Relaxed structures: Ba2NH

In Ba2NH, every Ba atom was replaced by Ca, Sr or Pb. Each began in the structure of Ba2NH, and the atoms and the lattice relaxed within its symmetry.

Ba2NH (P-3m1), relaxed in rVV10 (VASP):
{"group": "P-3m1", "cell": {"a": 3.937, "c": 6.873}, "sites": [["Ba", "2d", "1/3", "2/3", 0.2241], ["H", "1b", 0, 0, 0.5], ["N", "1a", 0, 0, 0]]}

Ba2NH (P-3m1), relaxed in r2SCAN+D3(BJ) (VASP):
{"group": "P-3m1", "cell": {"a": 3.888, "c": 6.865}, "sites": [["Ba", "2d", "1/3", "2/3", 0.2224], ["H", "1b", 0, 0, 0.5], ["N", "1a", 0, 0, 0]]}

Ba2NH (P-3m1), relaxed in HISS+SOC (our DFT code):
{"group": "P-3m1", "cell": {"a": 3.905, "c": 6.938}, "sites": [["Ba", "2d", "1/3", "2/3", 0.2177], ["H", "1b", 0, 0, 0.5], ["N", "1a", 0, 0, 0]]}

Ba2NH (P-3m1), relaxed in vdW-DF2 (SIESTA):
{"group": "P-3m1", "cell": {"a": 4.045, "c": 7.111}, "sites": [["Ba", "2d", "1/3", "2/3", 0.2208], ["H", "1b", 0, 0, 0.5], ["N", "1a", 0, 0, 0]]}

Ca2NH (P-3m1), relaxed in r2SCAN (our DFT code):
{"group": "P-3m1", "cell": {"a": 3.49, "c": 6.147}, "sites": [["Ca", "2d", "1/3", "2/3", 0.2074], ["H", "1b", 0, 0, 0.5], ["N", "1a", 0, 0, 0]]}

Ca2NH (P-3m1), relaxed in rVV10 (VASP):
{"group": "P-3m1", "cell": {"a": 3.509, "c": 6.134}, "sites": [["Ca", "2d", "1/3", "2/3", 0.2099], ["H", "1b", 0, 0, 0.5], ["N", "1a", 0, 0, 0]]}

Ca2NH (P-3m1), relaxed in r2SCAN+D3(BJ) (VASP):
{"group": "P-3m1", "cell": {"a": 3.479, "c": 6.087}, "sites": [["Ca", "2d", "1/3", "2/3", 0.2098], ["H", "1b", 0, 0, 0.5], ["N", "1a", 0, 0, 0]]}

Ca2NH (P-3m1), relaxed in HISS+SOC (our DFT code):
{"group": "P-3m1", "cell": {"a": 3.493, "c": 6.169}, "sites": [["Ca", "2d", "1/3", "2/3", 0.2045], ["H", "1b", 0, 0, 0.5], ["N", "1a", 0, 0, 0]]}

Ca2NH (P-3m1), relaxed in vdW-DF2 (SIESTA):
{"group": "P-3m1", "cell": {"a": 3.555, "c": 6.26}, "sites": [["Ca", "2d", "1/3", "2/3", 0.2079], ["H", "1b", 0, 0, 0.5], ["N", "1a", 0, 0, 0]]}

Sr2NH (P-3m1), relaxed in r2SCAN (our DFT code):
{"group": "P-3m1", "cell": {"a": 3.723, "c": 6.559}, "sites": [["H", "1b", 0, 0, 0.5], ["N", "1a", 0, 0, 0], ["Sr", "2d", "1/3", "2/3", 0.2126]]}

Sr2NH (P-3m1), relaxed in rVV10 (VASP):
{"group": "P-3m1", "cell": {"a": 3.744, "c": 6.543}, "sites": [["H", "1b", 0, 0, 0.5], ["N", "1a", 0, 0, 0], ["Sr", "2d", "1/3", "2/3", 0.2165]]}

Sr2NH (P-3m1), relaxed in r2SCAN+D3(BJ) (VASP):
{"group": "P-3m1", "cell": {"a": 3.704, "c": 6.507}, "sites": [["H", "1b", 0, 0, 0.5], ["N", "1a", 0, 0, 0], ["Sr", "2d", "1/3", "2/3", 0.2151]]}

Sr2NH (P-3m1), relaxed in HISS+SOC (our DFT code):
{"group": "P-3m1", "cell": {"a": 3.713, "c": 6.56}, "sites": [["H", "1b", 0, 0, 0.5], ["N", "1a", 0, 0, 0], ["Sr", "2d", "1/3", "2/3", 0.2102]]}

Sr2NH (P-3m1), relaxed in vdW-DF2 (SIESTA):
{"group": "P-3m1", "cell": {"a": 3.805, "c": 6.7}, "sites": [["H", "1b", 0, 0, 0.5], ["N", "1a", 0, 0, 0], ["Sr", "2d", "1/3", "2/3", 0.213]]}

Pb2NH (P-3m1), unstable to distortion according to a learned potential, relaxed in PBEsol (our DFT code):
{"group": "P-3m1", "cell": {"a": 3.53, "c": 6.256}, "sites": [["H", "1b", 0, 0, 0.5], ["N", "1a", 0, 0, 0], ["Pb", "2d", "1/3", "2/3", 0.2344]]}

Pb2NH (P-3m1), unstable to distortion according to a learned potential, relaxed in rVV10 (VASP):
{"group": "P-3m1", "cell": {"a": 3.636, "c": 6.436}, "sites": [["H", "1b", 0, 0, 0.5], ["N", "1a", 0, 0, 0], ["Pb", "2d", "1/3", "2/3", 0.231]]}

Pb2NH (P-3m1), unstable to distortion according to a learned potential, relaxed in r2SCAN+D3(BJ) (VASP):
{"group": "P-3m1", "cell": {"a": 3.554, "c": 6.33}, "sites": [["H", "1b", 0, 0, 0.5], ["N", "1a", 0, 0, 0], ["Pb", "2d", "1/3", "2/3", 0.231]]}

Pb2NH (P-3m1), unstable to distortion according to a learned potential, relaxed in HSE06 (our DFT code):
{"group": "P-3m1", "cell": {"a": 3.564, "c": 6.38}, "sites": [["H", "1b", 0, 0, 0.5], ["N", "1a", 0, 0, 0], ["Pb", "2d", "1/3", "2/3", 0.2281]]}

Pb2NH (P-3m1), unstable to distortion according to a learned potential, relaxed in HISS+SOC (our DFT code):
{"group": "P-3m1", "cell": {"a": 3.527, "c": 6.372}, "sites": [["H", "1b", 0, 0, 0.5], ["N", "1a", 0, 0, 0], ["Pb", "2d", "1/3", "2/3", 0.228]]}

Pb2NH (P-3m1), unstable to distortion according to a learned potential, relaxed in vdW-DF2 (SIESTA):
{"group": "P-3m1", "cell": {"a": 3.785, "c": 6.72}, "sites": [["H", "1b", 0, 0, 0.5], ["N", "1a", 0, 0, 0], ["Pb", "2d", "1/3", "2/3", 0.225]]}

Sr2NH (P-3m1), held on the lattice of Ba2NH, relaxed in PBEsol (our DFT code):
{"group": "P-3m1", "cell": {"a": 3.861, "c": 6.777}, "sites": [["H", "1b", 0, 0, 0.5], ["N", "1a", 0, 0, 0], ["Sr", "2d", "1/3", "2/3", 0.2035]]}

Sr2NH (P-3m1), held on the lattice of Ba2NH, relaxed in rVV10 (VASP):
{"group": "P-3m1", "cell": {"a": 3.937, "c": 6.874}, "sites": [["H", "1b", 0, 0, 0.5], ["N", "1a", 0, 0, 0], ["Sr", "2d", "1/3", "2/3", 0.2034]]}

Sr2NH (P-3m1), held on the lattice of Ba2NH, relaxed in r2SCAN+D3(BJ) (VASP):
{"group": "P-3m1", "cell": {"a": 3.887, "c": 6.865}, "sites": [["H", "1b", 0, 0, 0.5], ["N", "1a", 0, 0, 0], ["Sr", "2d", "1/3", "2/3", 0.2016]]}

Sr2NH (P-3m1), held on the lattice of Ba2NH, relaxed in HSE06 (our DFT code):
{"group": "P-3m1", "cell": {"a": 3.914, "c": 6.953}, "sites": [["H", "1b", 0, 0, 0.5], ["N", "1a", 0, 0, 0], ["Sr", "2d", "1/3", "2/3", 0.1981]]}

Sr2NH (P-3m1), held on the lattice of Ba2NH, relaxed in HISS+SOC (our DFT code):
{"group": "P-3m1", "cell": {"a": 3.905, "c": 6.937}, "sites": [["H", "1b", 0, 0, 0.5], ["N", "1a", 0, 0, 0], ["Sr", "2d", "1/3", "2/3", 0.1975]]}

Sr2NH (P-3m1), held on the lattice of Ba2NH, relaxed in vdW-DF2 (SIESTA):
{"group": "P-3m1", "cell": {"a": 4.045, "c": 7.111}, "sites": [["H", "1b", 0, 0, 0.5], ["N", "1a", 0, 0, 0], ["Sr", "2d", "1/3", "2/3", 0.1995]]}
